Computed properties of CdTl2SnSb4 (Cm)

CdTl2SnSb4 was modelled from CdAl2SnSb4 (Cm; itself made from InAlSb2 by substitution) by replacing Al by Tl.

We optimised the atoms and lattice with plane-wave PBEsol in VASP, keeping the symmetry. For comparison we relaxed it with the machine-learned potential PET-OMAD-S.

Computing times, on virtual CPUs of a shared server
Method | k-points | One run
PBEsol (VASP) | 9×9×5 | 2.5 min on 12 CPUs
PET-OMAD-S | n/a | under 1 s on 1 CPU
One run is the wall time to compute the 8-atom cell from scratch, at fixed geometry with those k-points, plus any analysis of its bands, orbitals and charges, which differs between methods.

The density of states is a broadened average over interpolated bands, and can be 20% or more from the value at the Fermi level itself. The orbitals' densities at the program's own Fermi level add up to more than the PBEsol density of states. Two such values in three are over 10% too low, and some by half.

data_CdTl2SnSb4
_symmetry_space_group_name_H-M 'Cm'
_symmetry_Int_Tables_number 8
_cell_length_a 15.375
_cell_length_b 4.659
_cell_length_c 8.052
_cell_angle_alpha 90
_cell_angle_beta 99.84
_cell_angle_gamma 90
loop_
_atom_site_label
_atom_site_fract_x
_atom_site_fract_y
_atom_site_fract_z
Tl1 0.5014 0 0.4989
Tl2 0.9993 0 0.0053
Cd1 0.7513 0 0.2365
Sn1 0.2475 0 0.7566
Sb1 0.1884 0 0.0694
Sb2 0.9349 0 0.3159
Sb3 0.6921 0 0.5545
Sb4 0.435 0 0.8129

Method | Formation energy (eV/atom) | Volume per atom (Å³) | Bulk modulus (GPa) | Density of states at E_F (states/eV per atom)
PBEsol | 0.098 | 35.51 | n/a | 0.10
PET-OMAD-S | 0.096 | 35.35 | 38 | n/a

It has no band gap in PBEsol.

At 0 K, PET-OMAD-S finds no imaginary vibration in a supercell of 64 atoms. In PBEsol it is unstable against its elements.